Relaxed structures: GaAlSbBi

The outermost plane of Bi on both faces of a (11-20) film of GaAlSbBi was replaced by P or As. The film has 16 atoms in its cell. They relaxed, at the in-plane lattice that an earlier step gave it.

A (11-20) film of GaAlSbBi, about 9 Å thick (on the ordered crystal's own axes), relaxed in PBE (VASP):
16
Lattice="7.7518 0 0 -2.5853 7.3102 0 0 0 19.715" pbc="T T F"
Bi 3.851 2.765 6.086
Sb -1.327 6.416 6.31
Al 3.581 0.204 7.101
Ga 6.21 3.84 7.073
Al 2.718 3.494 8.534
Ga -2.399 7.244 8.658
Sb 0.142 2.657 8.796
Bi 2.723 6.276 8.846
Bi 4.015 2.621 10.869
Sb -1.151 6.312 10.919
Ga -1.106 3.589 11.057
Al 1.425 7.149 11.181
Ga 7.503 0.185 12.642
Al 2.288 3.859 12.614
Sb -0.035 2.761 13.405
Bi 2.558 6.42 13.629

A (11-20) film of GaAlSbBi, about 9 Å thick (on the ordered crystal's own axes), with P for the outermost Bi, relaxed in PBE (VASP):
16
Lattice="7.7518 0 0 -2.5853 7.3102 0 0 0 20.5417" pbc="T T F"
Sb -1.344 6.429 6.801
P 3.938 2.696 7.02
Al 3.602 0.383 7.578
Ga 6.052 3.774 7.569
Al 2.763 3.472 8.929
Sb 0.162 2.632 9.142
Bi 2.72 6.279 9.214
Ga -2.395 7.231 9.15
Bi 4.012 2.624 11.327
Ga -1.103 3.576 11.392
Sb -1.131 6.287 11.399
Al 1.47 7.127 11.613
Ga 7.345 0.119 12.973
Al 2.309 4.038 12.964
P 2.646 6.351 13.522
Sb -0.051 2.774 13.741

A (11-20) film of GaAlSbBi, about 9 Å thick (on the ordered crystal's own axes), with As for the outermost Bi, relaxed in PBE (VASP):
16
Lattice="7.7518 0 0 -2.5853 7.3102 0 0 0 20.5417" pbc="T T F"
Sb -1.336 6.424 6.766
As 3.907 2.722 6.874
Ga 6.103 3.802 7.55
Al 3.591 0.328 7.556
Al 2.751 3.473 8.943
Ga -2.397 7.233 9.114
Sb 0.156 2.639 9.171
Bi 2.721 6.274 9.221
Bi 4.014 2.619 11.321
Ga -1.104 3.578 11.427
Sb -1.136 6.294 11.371
Al 1.459 7.128 11.598
Ga 7.396 0.147 12.992
Al 2.299 3.984 12.985
As 2.615 6.377 13.668
Sb -0.044 2.769 13.776
